Relaxed structures: Cd4S3Se

In Cd4S3Se, every Cd atom was replaced by Zn, Hg or Pb. Each began in the structure of Cd4S3Se, and the atoms and the lattice relaxed within its symmetry.

Cd4S3Se (R3m), relaxed in r2SCAN:
{"group": "R3m", "cell": {"a": 4.199, "c": 41.194}, "sites": [["Cd", "3a", 0, 0, 0], ["Cd", "3a", 0, 0, 0.2519], ["Cd", "3a", 0, 0, 0.5036], ["Cd", "3a", 0, 0, 0.7552], ["S", "3a", 0, 0, 0.19], ["S", "3a", 0, 0, 0.4417], ["S", "3a", 0, 0, 0.9383], ["Se", "3a", 0, 0, 0.6909]]}

Cd4S3Se (R3m), relaxed in PBEsol:
{"group": "R3m", "cell": {"a": 4.162, "c": 40.832}, "sites": [["Cd", "3a", 0, 0, 0.2519], ["Cd", "3a", 0, 0, 0.5036], ["Cd", "3a", 0, 0, 0.7553], ["Cd", "3a", 0, 0, 0.9999], ["S", "3a", 0, 0, 0.19], ["S", "3a", 0, 0, 0.4417], ["S", "3a", 0, 0, 0.9383], ["Se", "3a", 0, 0, 0.6909]]}

Cd4S3Se (R3m), relaxed in r2SCAN+rVV10:
{"group": "R3m", "cell": {"a": 4.179, "c": 40.997}, "sites": [["Cd", "3a", 0, 0, 0.2519], ["Cd", "3a", 0, 0, 0.5036], ["Cd", "3a", 0, 0, 0.7553], ["Cd", "3a", 0, 0, 0], ["S", "3a", 0, 0, 0.19], ["S", "3a", 0, 0, 0.4417], ["S", "3a", 0, 0, 0.9383], ["Se", "3a", 0, 0, 0.6909]]}

Zn4S3Se (R3m), relaxed in r2SCAN:
{"group": "R3m", "cell": {"a": 3.859, "c": 37.836}, "sites": [["S", "3a", 0, 0, 0.1901], ["S", "3a", 0, 0, 0.4418], ["S", "3a", 0, 0, 0.9384], ["Se", "3a", 0, 0, 0.6906], ["Zn", "3a", 0, 0, 0.2519], ["Zn", "3a", 0, 0, 0.5036], ["Zn", "3a", 0, 0, 0.7554], ["Zn", "3a", 0, 0, 0.9999]]}

Zn4S3Se (R3m), relaxed in PBEsol:
{"group": "R3m", "cell": {"a": 3.836, "c": 37.617}, "sites": [["S", "3a", 0, 0, 0.1901], ["S", "3a", 0, 0, 0.4418], ["S", "3a", 0, 0, 0.9383], ["Se", "3a", 0, 0, 0.6907], ["Zn", "3a", 0, 0, 0.2519], ["Zn", "3a", 0, 0, 0.5036], ["Zn", "3a", 0, 0, 0.7555], ["Zn", "3a", 0, 0, 0.9998]]}

Zn4S3Se (R3m), relaxed in r2SCAN+rVV10:
{"group": "R3m", "cell": {"a": 3.843, "c": 37.686}, "sites": [["S", "3a", 0, 0, 0.1901], ["S", "3a", 0, 0, 0.4418], ["S", "3a", 0, 0, 0.9384], ["Se", "3a", 0, 0, 0.6907], ["Zn", "3a", 0, 0, 0.2519], ["Zn", "3a", 0, 0, 0.5036], ["Zn", "3a", 0, 0, 0.7554], ["Zn", "3a", 0, 0, 0.9998]]}

Hg4S3Se (R3m), relaxed in r2SCAN:
{"group": "R3m", "cell": {"a": 4.234, "c": 41.558}, "sites": [["Hg", "3a", 0, 0, 0.0002], ["Hg", "3a", 0, 0, 0.2448], ["Hg", "3a", 0, 0, 0.4964], ["Hg", "3a", 0, 0, 0.7481], ["S", "3a", 0, 0, 0.0616], ["S", "3a", 0, 0, 0.5583], ["S", "3a", 0, 0, 0.8099], ["Se", "3a", 0, 0, 0.3091]]}

Hg4S3Se (R3m), relaxed in PBEsol:
{"group": "R3m", "cell": {"a": 4.197, "c": 41.211}, "sites": [["Hg", "3a", 0, 0, 0.0003], ["Hg", "3a", 0, 0, 0.2447], ["Hg", "3a", 0, 0, 0.4964], ["Hg", "3a", 0, 0, 0.7481], ["S", "3a", 0, 0, 0.0616], ["S", "3a", 0, 0, 0.5583], ["S", "3a", 0, 0, 0.81], ["Se", "3a", 0, 0, 0.309]]}

Pb4S3Se (R3m), unstable to distortion according to a learned potential, relaxed in PBEsol (doubtful: the cells may differ in a second way, such as a distortion that only some of them made, so their differences needn't come from the stated change):
{"group": "R3m", "cell": {"a": 5.008, "c": 31.067}, "sites": [["Pb", "3a", 0, 0, 0.2326], ["Pb", "3a", 0, 0, 0.484], ["Pb", "3a", 0, 0, 0.7354], ["Pb", "3a", 0, 0, 0.9852], ["S", "3a", 0, 0, 0.0729], ["S", "3a", 0, 0, 0.571], ["S", "3a", 0, 0, 0.8228], ["Se", "3a", 0, 0, 0.3243]]}

Hg4S3Se (R3m), held on the lattice of Cd4S3Se, relaxed in r2SCAN:
{"group": "R3m", "cell": {"a": 4.2, "c": 41.196}, "sites": [["Hg", "3a", 0, 0, 0.2519], ["Hg", "3a", 0, 0, 0.5036], ["Hg", "3a", 0, 0, 0.7553], ["Hg", "3a", 0, 0, 0.9998], ["S", "3a", 0, 0, 0.19], ["S", "3a", 0, 0, 0.4417], ["S", "3a", 0, 0, 0.9383], ["Se", "3a", 0, 0, 0.691]]}

Hg4S3Se (R3m), held on the lattice of Cd4S3Se, relaxed in PBEsol:
{"group": "R3m", "cell": {"a": 4.162, "c": 40.831}, "sites": [["Hg", "3a", 0, 0, 0.2519], ["Hg", "3a", 0, 0, 0.5037], ["Hg", "3a", 0, 0, 0.7554], ["Hg", "3a", 0, 0, 0.9997], ["S", "3a", 0, 0, 0.19], ["S", "3a", 0, 0, 0.4417], ["S", "3a", 0, 0, 0.9383], ["Se", "3a", 0, 0, 0.6911]]}
